Relaxed structures: InAl5As6

One point defect at a time was put into InAl5As6: In vacancy; As interstitial. The perfect cell has 48 atoms. Its lattice was held, and the atoms relaxed.

A neutral In vacancy in InAl5As6 (C2), 48-atom cell, spin-polarized, relaxed in HSE06:
{"group": "C2", "cell": {"a": 12.856, "b": 17.243, "c": 11.498, "beta": 116.56}, "sites": [["Al", "2a", 0, 0.333, 0], ["Al", "2a", 0, 0.6677, 0], ["Al", "2b", 0, 0.3309, 0.5], ["Al", "2b", 0, 0.6684, 0.5], ["Al", "4c", 0.0001, 0.8336, 0.2467], ["Al", "4c", 0.0022, 0.1664, 0.7547], ["Al", "4c", 0.2458, 0.9988, 0.3684], ["Al", "4c", 0.2469, 0.0012, 0.8778], ["Al", "4c", 0.2471, 0.8326, 0.1247], ["Al", "4c", 0.2475, 0.1678, 0.1233], ["Al", "4c", 0.2493, 0.1691, 0.6232], ["Al", "4c", 0.2497, 0.8305, 0.6259], ["As", "4c", 0.1223, 0.249, 0.4334], ["As", "4c", 0.1234, 0.0837, 0.1846], ["As", "4c", 0.1235, 0.7499, 0.6888], ["As", "4c", 0.1236, 0.7494, 0.1875], ["As", "4c", 0.1242, 0.9167, 0.9391], ["As", "4c", 0.125, 0.2517, 0.9375], ["As", "4c", 0.1297, 0.5878, 0.9439], ["As", "4c", 0.1299, 0.4119, 0.6846], ["As", "4c", 0.1309, 0.9115, 0.435], ["As", "4c", 0.1315, 0.088, 0.696], ["As", "4c", 0.1341, 0.4129, 0.184], ["As", "4c", 0.1345, 0.5876, 0.4517], ["In", "2b", 0, 0.9998, 0.5], ["In", "4c", 0.0033, 0.5, 0.2527]]}

A neutral In vacancy in InAl5As6 (C2), 48-atom cell, spin-polarized, relaxed in PBEsol (doubtful):
{"group": "C2", "cell": {"a": 12.833, "b": 17.21, "c": 11.479, "beta": 116.56}, "sites": [["Al", "2a", 0, 0.3337, 0], ["Al", "2a", 0, 0.6664, 0], ["Al", "2b", 0, 0.3313, 0.5], ["Al", "2b", 0, 0.6691, 0.5], ["Al", "4c", 0.0002, 0.1653, 0.2428], ["Al", "4c", 0.0028, 0.8347, 0.7591], ["Al", "4c", 0.2401, 0.001, 0.3589], ["Al", "4c", 0.2422, 0.9992, 0.8812], ["Al", "4c", 0.2449, 0.8332, 0.1215], ["Al", "4c", 0.245, 0.1668, 0.1245], ["Al", "4c", 0.2485, 0.1686, 0.623], ["Al", "4c", 0.2489, 0.8311, 0.6249], ["As", "4c", 0.1102, 0.0788, 0.163], ["As", "4c", 0.114, 0.9209, 0.9467], ["As", "4c", 0.1221, 0.249, 0.4326], ["As", "4c", 0.1236, 0.7487, 0.1873], ["As", "4c", 0.1242, 0.7503, 0.6901], ["As", "4c", 0.1253, 0.252, 0.9382], ["As", "4c", 0.1299, 0.9118, 0.4318], ["As", "4c", 0.1305, 0.5872, 0.9428], ["As", "4c", 0.1307, 0.0878, 0.6979], ["As", "4c", 0.131, 0.4121, 0.6858], ["As", "4c", 0.1362, 0.4137, 0.1841], ["As", "4c", 0.137, 0.5877, 0.4556], ["In", "2b", 0, 0.9997, 0.5], ["In", "4c", 0.0054, 0.5002, 0.2547]]}

A neutral In vacancy in InAl5As6 (C2), 48-atom cell, spin-polarized, relaxed in r2SCAN:
{"group": "C2", "cell": {"a": 12.855, "b": 17.235, "c": 11.488, "beta": 116.63}, "sites": [["Al", "2a", 0, 0.331, 0], ["Al", "2a", 0, 0.6682, 0], ["Al", "2b", 0, 0.3328, 0.5], ["Al", "2b", 0, 0.6678, 0.5], ["Al", "4c", 0.0001, 0.8336, 0.2535], ["Al", "4c", 0.0019, 0.1662, 0.2546], ["Al", "4c", 0.2455, 0.999, 0.8679], ["Al", "4c", 0.2468, 0.0011, 0.3779], ["Al", "4c", 0.247, 0.8327, 0.6243], ["Al", "4c", 0.2472, 0.1676, 0.6234], ["Al", "4c", 0.2493, 0.1691, 0.1233], ["Al", "4c", 0.2496, 0.8305, 0.1258], ["As", "4c", 0.1223, 0.2492, 0.9334], ["As", "4c", 0.1231, 0.0837, 0.6843], ["As", "4c", 0.1235, 0.7499, 0.1887], ["As", "4c", 0.1236, 0.7495, 0.6874], ["As", "4c", 0.1243, 0.9166, 0.4389], ["As", "4c", 0.1249, 0.2516, 0.4375], ["As", "4c", 0.1298, 0.588, 0.4441], ["As", "4c", 0.1302, 0.4118, 0.1845], ["As", "4c", 0.131, 0.9115, 0.9349], ["As", "4c", 0.1316, 0.0881, 0.1962], ["As", "4c", 0.1342, 0.4128, 0.684], ["As", "4c", 0.1347, 0.5878, 0.952], ["In", "2a", 0, 0.9998, 0], ["In", "4c", 0.0032, 0.4999, 0.7527]]}

A neutral As interstitial in InAl5As6 (C2), 48-atom cell, spin-polarized, relaxed in HSE06:
49
Lattice="-2.8742 -8.6214 -5.7498 -2.8742 8.6214 -5.7498 11.4977 0 -0.0004" pbc="T T T"
In -2.861 -0.008 -11.462
In 2.899 0.006 -11.443
As 1.243 1.562 -10.126
As 4.433 -1.597 -10.044
As -1.331 -1.518 -9.975
As -4.365 1.48 -9.923
Al 2.656 3.127 -8.807
Al -2.775 -2.994 -8.625
Al 2.914 -2.886 -8.601
Al 5.8 -0.124 -8.621
Al 0.03 0.022 -8.631
Al -2.847 2.886 -8.609
As 3.557 1.053 -8.097
As 7.241 -1.6 -7.29
As 1.353 -1.541 -7.239
As -1.357 1.491 -7.244
As 7.234 4.312 -7.18
As -1.396 -4.376 -7.128
As 4.337 -4.284 -7.148
As 1.411 4.349 -7.105
As 5.221 1.019 -6.41
Al 2.79 -5.693 -5.849
Al 5.798 -2.869 -5.765
Al -2.809 5.68 -5.776
Al -2.831 -5.756 -5.679
Al -0.014 -2.913 -5.726
In 8.622 -0.003 -5.732
Al 0.01 2.858 -5.747
Al 2.911 5.756 -5.748
In 2.826 -0.122 -5.624
Al 5.971 3.074 -5.492
As 1.436 -4.311 -4.321
As 7.223 -4.267 -4.341
As -1.38 4.287 -4.323
As 4.313 4.366 -4.275
As 4.427 -1.58 -4.169
As -1.359 -1.507 -4.222
As 1.382 1.513 -4.232
As 7.299 1.549 -4.073
Al 5.797 0.013 -2.863
Al 2.89 2.9 -2.878
Al 2.868 -2.931 -2.836
Al 8.645 -2.901 -2.847
Al 0.015 -0.001 -2.848
Al 8.755 2.95 -2.75
As 1.399 -1.501 -1.496
As 7.161 -1.498 -1.488
As 4.345 1.479 -1.546
As 10.196 1.496 -1.421

A neutral As interstitial in InAl5As6 (C2), 48-atom cell, spin-polarized, relaxed in PBEsol:
49
Lattice="-2.8694 -8.6052 -5.7392 -2.8694 8.6052 -5.7392 11.4793 0 -0.0008" pbc="T T T"
In -2.86 -0.01 -11.441
In 2.889 0.009 -11.422
As 1.253 1.57 -10.098
As 4.426 -1.593 -10.036
As -1.325 -1.504 -9.954
As -4.358 1.478 -9.906
Al 2.686 3.116 -8.774
Al -2.765 -2.983 -8.615
Al 2.915 -2.878 -8.588
Al 5.778 -0.114 -8.611
Al 0.044 0.027 -8.612
Al -2.84 2.876 -8.597
As 3.52 0.997 -8.074
As 7.226 -1.589 -7.283
As 1.351 -1.545 -7.225
As -1.353 1.487 -7.232
As 7.214 4.298 -7.179
As -1.396 -4.365 -7.116
As 4.332 -4.274 -7.136
As 1.419 4.334 -7.085
As 5.227 0.964 -6.353
Al 2.787 -5.682 -5.842
Al 5.788 -2.857 -5.757
Al -2.807 5.662 -5.776
Al -2.825 -5.744 -5.67
Al -0.018 -2.909 -5.711
In 8.602 0.004 -5.723
Al 0.009 2.851 -5.736
Al 2.905 5.758 -5.739
In 2.812 -0.116 -5.603
Al 5.941 3.067 -5.497
As 1.435 -4.306 -4.314
As 7.219 -4.251 -4.338
As -1.377 4.285 -4.319
As 4.3 4.368 -4.266
As 4.418 -1.582 -4.155
As -1.359 -1.497 -4.217
As 1.375 1.517 -4.214
As 7.287 1.559 -4.07
Al 5.789 0.019 -2.87
Al 2.888 2.9 -2.872
Al 2.865 -2.94 -2.827
Al 8.633 -2.888 -2.846
Al 0.015 -0.002 -2.841
Al 8.749 2.953 -2.743
As 1.399 -1.503 -1.497
As 7.149 -1.487 -1.492
As 4.338 1.473 -1.545
As 10.179 1.492 -1.416

A neutral As interstitial in InAl5As6 (C2), 48-atom cell, spin-polarized, relaxed in r2SCAN:
49
Lattice="-2.8764 -8.6174 -5.748 -2.8764 8.6174 -5.748 11.4875 0 0.009" pbc="T T T"
In -2.87 -0.009 -11.456
In 2.889 0 -11.433
As 1.227 1.558 -10.119
As 4.424 -1.602 -10.03
As -1.34 -1.522 -9.971
As -4.371 1.48 -9.916
Al 2.639 3.127 -8.804
Al -2.782 -2.993 -8.621
Al 2.902 -2.888 -8.592
Al 5.779 -0.118 -8.603
Al 0.015 0.018 -8.626
Al -2.852 2.883 -8.604
As 3.557 1.071 -8.085
As 7.224 -1.601 -7.282
As 1.342 -1.543 -7.235
As -1.361 1.492 -7.241
As 7.223 4.311 -7.166
As -1.401 -4.372 -7.125
As 4.327 -4.282 -7.138
As 1.401 4.349 -7.102
As 5.218 1.039 -6.4
Al 2.782 -5.692 -5.843
Al 5.79 -2.871 -5.755
Al -2.808 5.677 -5.773
Al -2.831 -5.754 -5.677
Al -0.019 -2.914 -5.721
In 8.609 -0.008 -5.72
Al 0.005 2.856 -5.744
Al 2.903 5.749 -5.742
In 2.828 -0.117 -5.633
Al 5.97 3.078 -5.472
As 1.43 -4.309 -4.317
As 7.213 -4.267 -4.331
As -1.382 4.284 -4.321
As 4.304 4.364 -4.267
As 4.421 -1.578 -4.164
As -1.36 -1.51 -4.217
As 1.379 1.512 -4.233
As 7.293 1.547 -4.053
Al 5.79 0.01 -2.851
Al 2.883 2.896 -2.875
Al 2.86 -2.927 -2.835
Al 8.634 -2.903 -2.837
Al 0.014 -0.001 -2.849
Al 8.748 2.948 -2.737
As 1.394 -1.499 -1.496
As 7.152 -1.502 -1.481
As 4.34 1.481 -1.543
As 10.191 1.497 -1.411
